Relaxed structures: TaS2

One point defect at a time was put into TaS2: S vacancy (site 1 of 4); S vacancy (site 2 of 4); H interstitial. The perfect cell has 24 atoms. Its lattice was held, and the atoms relaxed.

A neutral S vacancy (site 1 of 4) in TaS2 (R3m), 24-atom cell, relaxed in r2SCAN+rVV10:
{"group": "R3m", "cell": {"a": 6.687, "c": 35.883}, "sites": [["S", "3a", 0, 0, 0.5421], ["S", "3a", 0, 0, 0.626], ["S", "3a", 0, 0, 0.8002], ["S", "9b", 0.001, 0.5005, 0.6277], ["S", "9b", 0.0029, 0.5014, 0.541], ["S", "9b", 0.1669, 0.3338, 0.7053], ["S", "9b", 0.1702, 0.3404, 0.1215], ["Ta", "3a", 0, 0, 0.0814], ["Ta", "3a", 0, 0, 0.9181], ["Ta", "9b", 0.0105, 0.5053, 0.9176], ["Ta", "9b", 0.1941, 0.3882, 0.4185]]}

A neutral S vacancy (site 1 of 4) in TaS2 (R3m), 24-atom cell, relaxed in rVV10:
{"group": "R3m", "cell": {"a": 6.766, "c": 35.949}, "sites": [["S", "3a", 0, 0, 0.5413], ["S", "3a", 0, 0, 0.6266], ["S", "3a", 0, 0, 0.8006], ["S", "9b", 0.0023, 0.5011, 0.5406], ["S", "9b", 0.1667, 0.3334, 0.7048], ["S", "9b", 0.1667, 0.3335, 0.9615], ["S", "9b", 0.1703, 0.3405, 0.1219], ["Ta", "3a", 0, 0, 0.0811], ["Ta", "3a", 0, 0, 0.9183], ["Ta", "9b", 0.0081, 0.504, 0.9176], ["Ta", "9b", 0.1932, 0.3863, 0.4185]]}

A neutral S vacancy (site 2 of 4) in TaS2 (R3m), 24-atom cell, relaxed in r2SCAN+rVV10:
{"group": "R3m", "cell": {"a": 6.687, "c": 35.883}, "sites": [["S", "3a", 0, 0, 0.3744], ["S", "3a", 0, 0, 0.6136], ["S", "3a", 0, 0, 0.7926], ["S", "9b", 0.0003, 0.5001, 0.3742], ["S", "9b", 0.0008, 0.5004, 0.6292], ["S", "9b", 0.0056, 0.5028, 0.5403], ["S", "9b", 0.167, 0.3341, 0.126], ["Ta", "3a", 0, 0, 0.0834], ["Ta", "3a", 0, 0, 0.9183], ["Ta", "9b", 0.0362, 0.5181, 0.9181], ["Ta", "9b", 0.1668, 0.3336, 0.4168]]}

A neutral S vacancy (site 2 of 4) in TaS2 (R3m), 24-atom cell, relaxed in rVV10:
{"group": "R3m", "cell": {"a": 6.766, "c": 35.949}, "sites": [["S", "3a", 0, 0, 0.3739], ["S", "3a", 0, 0, 0.6135], ["S", "3a", 0, 0, 0.7931], ["S", "9b", 0.0002, 0.5001, 0.3737], ["S", "9b", 0.001, 0.5005, 0.6297], ["S", "9b", 0.0063, 0.5031, 0.5397], ["S", "9b", 0.1672, 0.3344, 0.1266], ["Ta", "3a", 0, 0, 0.0835], ["Ta", "3a", 0, 0, 0.9184], ["Ta", "9b", 0.0366, 0.5183, 0.918], ["Ta", "9b", 0.1668, 0.3336, 0.4168]]}

A neutral H interstitial in TaS2 (R3m), 24-atom cell, relaxed in r2SCAN+rVV10:
{"group": "R3m", "cell": {"a": 6.687, "c": 35.883}, "sites": [["H", "3a", 0, 0, 0.747], ["S", "3a", 0, 0, 0.0377], ["S", "3a", 0, 0, 0.123], ["S", "3a", 0, 0, 0.289], ["S", "3a", 0, 0, 0.8706], ["S", "9b", 0, 0.5, 0.8706], ["S", "9b", 0.006, 0.503, 0.0366], ["S", "9b", 0.0061, 0.503, 0.1241], ["S", "9b", 0.1667, 0.3335, 0.6224], ["Ta", "3a", 0, 0, 0.4138], ["Ta", "3a", 0, 0, 0.5798], ["Ta", "9b", 0, 0.5, 0.5798], ["Ta", "9b", 0.0049, 0.5024, 0.4137]]}

A neutral H interstitial in TaS2 (R3m), 24-atom cell, relaxed in rVV10:
{"group": "R3m", "cell": {"a": 6.766, "c": 35.949}, "sites": [["H", "3a", 0, 0, 0.747], ["S", "3a", 0, 0, 0.0372], ["S", "3a", 0, 0, 0.1234], ["S", "3a", 0, 0, 0.2895], ["S", "3a", 0, 0, 0.8701], ["S", "9b", 0, 0.5, 0.8701], ["S", "9b", 0.0063, 0.5032, 0.0361], ["S", "9b", 0.0063, 0.5032, 0.1246], ["S", "9b", 0.1667, 0.3335, 0.6229], ["Ta", "3a", 0, 0, 0.4138], ["Ta", "3a", 0, 0, 0.5799], ["Ta", "9b", 0.0001, 0.5, 0.5798], ["Ta", "9b", 0.0049, 0.5024, 0.4137]]}
